Relaxed structures: VPt4Si5

Biaxial strain was applied to VPt4Si5 in the (0001) plane. Positive strain is tensile. Indices refer to the conventional cell of the ordered crystal (P3m1). The atoms and the rest of the lattice relaxed, so that the only stress is the imposed one.

VPt4Si5 (P3m1), unstable to distortion according to a learned potential, relaxed in PBEsol (our DFT code):
{"group": "P3m1", "cell": {"a": 3.921, "c": 11.972}, "sites": [["Pt", "1b", "1/3", "2/3", 0.1371], ["Pt", "1b", "1/3", "2/3", 0.3634], ["Pt", "1c", "2/3", "1/3", 0.6404], ["Pt", "1c", "2/3", "1/3", 0.8645], ["Si", "1a", 0, 0, 0.254], ["Si", "1a", 0, 0, 0.7314], ["Si", "1b", "1/3", "2/3", 0.9347], ["Si", "1c", "2/3", "1/3", 0.0667], ["Si", "1c", "2/3", "1/3", 0.4366], ["V", "1b", "1/3", "2/3", 0.5712]]}

VPt4Si5 (P3m1), unstable to distortion according to a learned potential, relaxed in r2SCAN+SOC (our DFT code):
{"group": "P3m1", "cell": {"a": 3.928, "c": 12.015}, "sites": [["Pt", "1b", "1/3", "2/3", 0.1367], ["Pt", "1b", "1/3", "2/3", 0.3635], ["Pt", "1c", "2/3", "1/3", 0.6406], ["Pt", "1c", "2/3", "1/3", 0.8655], ["Si", "1a", 0, 0, 0.2539], ["Si", "1a", 0, 0, 0.7304], ["Si", "1b", "1/3", "2/3", 0.936], ["Si", "1c", "2/3", "1/3", 0.0662], ["Si", "1c", "2/3", "1/3", 0.4367], ["V", "1b", "1/3", "2/3", 0.5706]]}

VPt4Si5 (P3m1), unstable to distortion according to a learned potential, relaxed in SCAN+rVV10 (VASP):
{"group": "P3m1", "cell": {"a": 3.9, "c": 11.864}, "sites": [["Pt", "1b", "1/3", "2/3", 0.1369], ["Pt", "1b", "1/3", "2/3", 0.3632], ["Pt", "1c", "2/3", "1/3", 0.6406], ["Pt", "1c", "2/3", "1/3", 0.8647], ["Si", "1a", 0, 0, 0.2532], ["Si", "1a", 0, 0, 0.7341], ["Si", "1b", "1/3", "2/3", 0.9338], ["Si", "1c", "2/3", "1/3", 0.0678], ["Si", "1c", "2/3", "1/3", 0.4344], ["V", "1b", "1/3", "2/3", 0.5713]]}

VPt4Si5 (P3m1), unstable to distortion according to a learned potential, relaxed in HSE06 (our DFT code):
{"group": "P3m1", "cell": {"a": 3.92, "c": 11.981}, "sites": [["Pt", "1b", "1/3", "2/3", 0.137], ["Pt", "1b", "1/3", "2/3", 0.3641], ["Pt", "1c", "2/3", "1/3", 0.6393], ["Pt", "1c", "2/3", "1/3", 0.8648], ["Si", "1a", 0, 0, 0.2553], ["Si", "1a", 0, 0, 0.7316], ["Si", "1b", "1/3", "2/3", 0.9359], ["Si", "1c", "2/3", "1/3", 0.0663], ["Si", "1c", "2/3", "1/3", 0.4357], ["V", "1b", "1/3", "2/3", 0.5701]]}

VPt4Si5 (P3m1), +0.8% biaxial strain in the (0001) plane, relaxed in r2SCAN (our DFT code):
{"group": "P3m1", "cell": {"a": 3.964, "c": 11.963}, "sites": [["Pt", "1b", "1/3", "2/3", 0.1365], ["Pt", "1b", "1/3", "2/3", 0.3646], ["Pt", "1c", "2/3", "1/3", 0.6395], ["Pt", "1c", "2/3", "1/3", 0.8661], ["Si", "1a", 0, 0, 0.2553], ["Si", "1a", 0, 0, 0.7285], ["Si", "1b", "1/3", "2/3", 0.9352], ["Si", "1c", "2/3", "1/3", 0.0673], ["Si", "1c", "2/3", "1/3", 0.4352], ["V", "1b", "1/3", "2/3", 0.5718]]}

VPt4Si5 (P3m1), +0.8% biaxial strain in the (0001) plane, relaxed in PBEsol (our DFT code):
{"group": "P3m1", "cell": {"a": 3.953, "c": 11.907}, "sites": [["Pt", "1b", "1/3", "2/3", 0.1369], ["Pt", "1b", "1/3", "2/3", 0.3642], ["Pt", "1c", "2/3", "1/3", 0.6398], ["Pt", "1c", "2/3", "1/3", 0.8649], ["Si", "1a", 0, 0, 0.2547], ["Si", "1a", 0, 0, 0.7303], ["Si", "1b", "1/3", "2/3", 0.9338], ["Si", "1c", "2/3", "1/3", 0.0676], ["Si", "1c", "2/3", "1/3", 0.4353], ["V", "1b", "1/3", "2/3", 0.5724]]}

VPt4Si5 (P3m1), +0.8% biaxial strain in the (0001) plane, relaxed in r2SCAN+SOC (our DFT code):
{"group": "P3m1", "cell": {"a": 3.959, "c": 11.954}, "sites": [["Pt", "1b", "1/3", "2/3", 0.1366], ["Pt", "1b", "1/3", "2/3", 0.3643], ["Pt", "1c", "2/3", "1/3", 0.6399], ["Pt", "1c", "2/3", "1/3", 0.8659], ["Si", "1a", 0, 0, 0.2547], ["Si", "1a", 0, 0, 0.7291], ["Si", "1b", "1/3", "2/3", 0.9352], ["Si", "1c", "2/3", "1/3", 0.067], ["Si", "1c", "2/3", "1/3", 0.4355], ["V", "1b", "1/3", "2/3", 0.5717]]}

VPt4Si5 (P3m1), +0.8% biaxial strain in the (0001) plane, relaxed in SCAN+rVV10 (VASP):
{"group": "P3m1", "cell": {"a": 3.931, "c": 11.801}, "sites": [["Pt", "1b", "1/3", "2/3", 0.1367], ["Pt", "1b", "1/3", "2/3", 0.3641], ["Pt", "1c", "2/3", "1/3", 0.6399], ["Pt", "1c", "2/3", "1/3", 0.865], ["Si", "1a", 0, 0, 0.2537], ["Si", "1a", 0, 0, 0.733], ["Si", "1b", "1/3", "2/3", 0.9331], ["Si", "1c", "2/3", "1/3", 0.0684], ["Si", "1c", "2/3", "1/3", 0.4333], ["V", "1b", "1/3", "2/3", 0.5727]]}

VPt4Si5 (P3m1), +0.8% biaxial strain in the (0001) plane, relaxed in HSE06 (our DFT code):
{"group": "P3m1", "cell": {"a": 3.951, "c": 11.917}, "sites": [["Pt", "1b", "1/3", "2/3", 0.1369], ["Pt", "1b", "1/3", "2/3", 0.3651], ["Pt", "1c", "2/3", "1/3", 0.6385], ["Pt", "1c", "2/3", "1/3", 0.8653], ["Si", "1a", 0, 0, 0.256], ["Si", "1a", 0, 0, 0.7305], ["Si", "1b", "1/3", "2/3", 0.9351], ["Si", "1c", "2/3", "1/3", 0.0671], ["Si", "1c", "2/3", "1/3", 0.4343], ["V", "1b", "1/3", "2/3", 0.5712]]}

VPt4Si5 (P3m1), +1.6% biaxial strain in the (0001) plane, relaxed in r2SCAN (our DFT code):
{"group": "P3m1", "cell": {"a": 3.995, "c": 11.906}, "sites": [["Pt", "1b", "1/3", "2/3", 0.1364], ["Pt", "1b", "1/3", "2/3", 0.3654], ["Pt", "1c", "2/3", "1/3", 0.6388], ["Pt", "1c", "2/3", "1/3", 0.8666], ["Si", "1a", 0, 0, 0.2561], ["Si", "1a", 0, 0, 0.7272], ["Si", "1b", "1/3", "2/3", 0.9345], ["Si", "1c", "2/3", "1/3", 0.0681], ["Si", "1c", "2/3", "1/3", 0.4341], ["V", "1b", "1/3", "2/3", 0.5729]]}

VPt4Si5 (P3m1), +1.6% biaxial strain in the (0001) plane, relaxed in PBEsol (our DFT code):
{"group": "P3m1", "cell": {"a": 3.984, "c": 11.848}, "sites": [["Pt", "1b", "1/3", "2/3", 0.1368], ["Pt", "1b", "1/3", "2/3", 0.365], ["Pt", "1c", "2/3", "1/3", 0.6392], ["Pt", "1c", "2/3", "1/3", 0.8654], ["Si", "1a", 0, 0, 0.2555], ["Si", "1a", 0, 0, 0.7288], ["Si", "1b", "1/3", "2/3", 0.9331], ["Si", "1c", "2/3", "1/3", 0.0685], ["Si", "1c", "2/3", "1/3", 0.4342], ["V", "1b", "1/3", "2/3", 0.5735]]}

VPt4Si5 (P3m1), +1.6% biaxial strain in the (0001) plane, relaxed in r2SCAN+SOC (our DFT code):
{"group": "P3m1", "cell": {"a": 3.991, "c": 11.897}, "sites": [["Pt", "1b", "1/3", "2/3", 0.1365], ["Pt", "1b", "1/3", "2/3", 0.3652], ["Pt", "1c", "2/3", "1/3", 0.6392], ["Pt", "1c", "2/3", "1/3", 0.8663], ["Si", "1a", 0, 0, 0.2554], ["Si", "1a", 0, 0, 0.7278], ["Si", "1b", "1/3", "2/3", 0.9346], ["Si", "1c", "2/3", "1/3", 0.0679], ["Si", "1c", "2/3", "1/3", 0.4344], ["V", "1b", "1/3", "2/3", 0.5727]]}

VPt4Si5 (P3m1), +1.6% biaxial strain in the (0001) plane, relaxed in SCAN+rVV10 (VASP):
{"group": "P3m1", "cell": {"a": 3.963, "c": 11.747}, "sites": [["Pt", "1b", "1/3", "2/3", 0.1366], ["Pt", "1b", "1/3", "2/3", 0.3649], ["Pt", "1c", "2/3", "1/3", 0.6393], ["Pt", "1c", "2/3", "1/3", 0.8655], ["Si", "1a", 0, 0, 0.2542], ["Si", "1a", 0, 0, 0.7319], ["Si", "1b", "1/3", "2/3", 0.9326], ["Si", "1c", "2/3", "1/3", 0.0691], ["Si", "1c", "2/3", "1/3", 0.4324], ["V", "1b", "1/3", "2/3", 0.5735]]}

VPt4Si5 (P3m1), +1.6% biaxial strain in the (0001) plane, relaxed in HSE06 (our DFT code):
{"group": "P3m1", "cell": {"a": 3.983, "c": 11.858}, "sites": [["Pt", "1b", "1/3", "2/3", 0.1368], ["Pt", "1b", "1/3", "2/3", 0.366], ["Pt", "1c", "2/3", "1/3", 0.6378], ["Pt", "1c", "2/3", "1/3", 0.8657], ["Si", "1a", 0, 0, 0.2566], ["Si", "1a", 0, 0, 0.7293], ["Si", "1b", "1/3", "2/3", 0.9345], ["Si", "1c", "2/3", "1/3", 0.068], ["Si", "1c", "2/3", "1/3", 0.433], ["V", "1b", "1/3", "2/3", 0.5722]]}

VPt4Si5 (P3m1), +2.4% biaxial strain in the (0001) plane, relaxed in r2SCAN (our DFT code):
{"group": "P3m1", "cell": {"a": 4.027, "c": 11.853}, "sites": [["Pt", "1b", "1/3", "2/3", 0.1362], ["Pt", "1b", "1/3", "2/3", 0.3662], ["Pt", "1c", "2/3", "1/3", 0.6382], ["Pt", "1c", "2/3", "1/3", 0.867], ["Si", "1a", 0, 0, 0.2569], ["Si", "1a", 0, 0, 0.7258], ["Si", "1b", "1/3", "2/3", 0.9338], ["Si", "1c", "2/3", "1/3", 0.0689], ["Si", "1c", "2/3", "1/3", 0.4331], ["V", "1b", "1/3", "2/3", 0.5738]]}

VPt4Si5 (P3m1), +2.4% biaxial strain in the (0001) plane, relaxed in PBEsol (our DFT code):
{"group": "P3m1", "cell": {"a": 4.015, "c": 11.79}, "sites": [["Pt", "1b", "1/3", "2/3", 0.1366], ["Pt", "1b", "1/3", "2/3", 0.3658], ["Pt", "1c", "2/3", "1/3", 0.6387], ["Pt", "1c", "2/3", "1/3", 0.8659], ["Si", "1a", 0, 0, 0.2562], ["Si", "1a", 0, 0, 0.7274], ["Si", "1b", "1/3", "2/3", 0.9323], ["Si", "1c", "2/3", "1/3", 0.0694], ["Si", "1c", "2/3", "1/3", 0.4332], ["V", "1b", "1/3", "2/3", 0.5746]]}

VPt4Si5 (P3m1), +2.4% biaxial strain in the (0001) plane, relaxed in r2SCAN+SOC (our DFT code):
{"group": "P3m1", "cell": {"a": 4.022, "c": 11.844}, "sites": [["Pt", "1b", "1/3", "2/3", 0.1364], ["Pt", "1b", "1/3", "2/3", 0.3659], ["Pt", "1c", "2/3", "1/3", 0.6387], ["Pt", "1c", "2/3", "1/3", 0.8668], ["Si", "1a", 0, 0, 0.2561], ["Si", "1a", 0, 0, 0.7264], ["Si", "1b", "1/3", "2/3", 0.9339], ["Si", "1c", "2/3", "1/3", 0.0687], ["Si", "1c", "2/3", "1/3", 0.4334], ["V", "1b", "1/3", "2/3", 0.5737]]}

VPt4Si5 (P3m1), +2.4% biaxial strain in the (0001) plane, relaxed in SCAN+rVV10 (VASP):
{"group": "P3m1", "cell": {"a": 3.994, "c": 11.695}, "sites": [["Pt", "1b", "1/3", "2/3", 0.1366], ["Pt", "1b", "1/3", "2/3", 0.3656], ["Pt", "1c", "2/3", "1/3", 0.6388], ["Pt", "1c", "2/3", "1/3", 0.8659], ["Si", "1a", 0, 0, 0.2545], ["Si", "1a", 0, 0, 0.7308], ["Si", "1b", "1/3", "2/3", 0.932], ["Si", "1c", "2/3", "1/3", 0.0699], ["Si", "1c", "2/3", "1/3", 0.4315], ["V", "1b", "1/3", "2/3", 0.5744]]}

VPt4Si5 (P3m1), +2.4% biaxial strain in the (0001) plane, relaxed in HSE06 (our DFT code):
{"group": "P3m1", "cell": {"a": 4.014, "c": 11.802}, "sites": [["Pt", "1b", "1/3", "2/3", 0.1367], ["Pt", "1b", "1/3", "2/3", 0.3668], ["Pt", "1c", "2/3", "1/3", 0.6372], ["Pt", "1c", "2/3", "1/3", 0.8662], ["Si", "1a", 0, 0, 0.2573], ["Si", "1a", 0, 0, 0.728], ["Si", "1b", "1/3", "2/3", 0.9338], ["Si", "1c", "2/3", "1/3", 0.0689], ["Si", "1c", "2/3", "1/3", 0.4319], ["V", "1b", "1/3", "2/3", 0.5732]]}

VPt4Si5 (P3m1), +2.4% biaxial strain in the (0001) plane, other dimensions held, relaxed in r2SCAN (our DFT code):
{"group": "P3m1", "cell": {"a": 4.027, "c": 12.024}, "sites": [["Pt", "1b", "1/3", "2/3", 0.1361], ["Pt", "1b", "1/3", "2/3", 0.3657], ["Pt", "1c", "2/3", "1/3", 0.6387], ["Pt", "1c", "2/3", "1/3", 0.8677], ["Si", "1a", 0, 0, 0.2575], ["Si", "1a", 0, 0, 0.7238], ["Si", "1b", "1/3", "2/3", 0.9349], ["Si", "1c", "2/3", "1/3", 0.0683], ["Si", "1c", "2/3", "1/3", 0.4346], ["V", "1b", "1/3", "2/3", 0.5725]]}

VPt4Si5 (P3m1), +2.4% biaxial strain in the (0001) plane, other dimensions held, relaxed in PBEsol (our DFT code):
{"group": "P3m1", "cell": {"a": 4.015, "c": 11.972}, "sites": [["Pt", "1b", "1/3", "2/3", 0.1367], ["Pt", "1b", "1/3", "2/3", 0.3653], ["Pt", "1c", "2/3", "1/3", 0.6392], ["Pt", "1c", "2/3", "1/3", 0.8663], ["Si", "1a", 0, 0, 0.2566], ["Si", "1a", 0, 0, 0.7259], ["Si", "1b", "1/3", "2/3", 0.9334], ["Si", "1c", "2/3", "1/3", 0.0687], ["Si", "1c", "2/3", "1/3", 0.4348], ["V", "1b", "1/3", "2/3", 0.5731]]}

VPt4Si5 (P3m1), +2.4% biaxial strain in the (0001) plane, other dimensions held, relaxed in r2SCAN+SOC (our DFT code):
{"group": "P3m1", "cell": {"a": 4.022, "c": 12.016}, "sites": [["Pt", "1b", "1/3", "2/3", 0.1363], ["Pt", "1b", "1/3", "2/3", 0.3655], ["Pt", "1c", "2/3", "1/3", 0.6392], ["Pt", "1c", "2/3", "1/3", 0.8674], ["Si", "1a", 0, 0, 0.2567], ["Si", "1a", 0, 0, 0.7245], ["Si", "1b", "1/3", "2/3", 0.935], ["Si", "1c", "2/3", "1/3", 0.0681], ["Si", "1c", "2/3", "1/3", 0.4349], ["V", "1b", "1/3", "2/3", 0.5724]]}

VPt4Si5 (P3m1), +2.4% biaxial strain in the (0001) plane, other dimensions held, relaxed in SCAN+rVV10 (VASP):
{"group": "P3m1", "cell": {"a": 3.994, "c": 11.864}, "sites": [["Pt", "1b", "1/3", "2/3", 0.1366], ["Pt", "1b", "1/3", "2/3", 0.3652], ["Pt", "1c", "2/3", "1/3", 0.6391], ["Pt", "1c", "2/3", "1/3", 0.8666], ["Si", "1a", 0, 0, 0.2553], ["Si", "1a", 0, 0, 0.729], ["Si", "1b", "1/3", "2/3", 0.9331], ["Si", "1c", "2/3", "1/3", 0.0696], ["Si", "1c", "2/3", "1/3", 0.4328], ["V", "1b", "1/3", "2/3", 0.5728]]}

VPt4Si5 (P3m1), +2.4% biaxial strain in the (0001) plane, other dimensions held, relaxed in HSE06 (our DFT code):
{"group": "P3m1", "cell": {"a": 4.014, "c": 11.982}, "sites": [["Pt", "1b", "1/3", "2/3", 0.1366], ["Pt", "1b", "1/3", "2/3", 0.3663], ["Pt", "1c", "2/3", "1/3", 0.6376], ["Pt", "1c", "2/3", "1/3", 0.8666], ["Si", "1a", 0, 0, 0.2579], ["Si", "1a", 0, 0, 0.7266], ["Si", "1b", "1/3", "2/3", 0.9348], ["Si", "1c", "2/3", "1/3", 0.0681], ["Si", "1c", "2/3", "1/3", 0.4336], ["V", "1b", "1/3", "2/3", 0.5718]]}
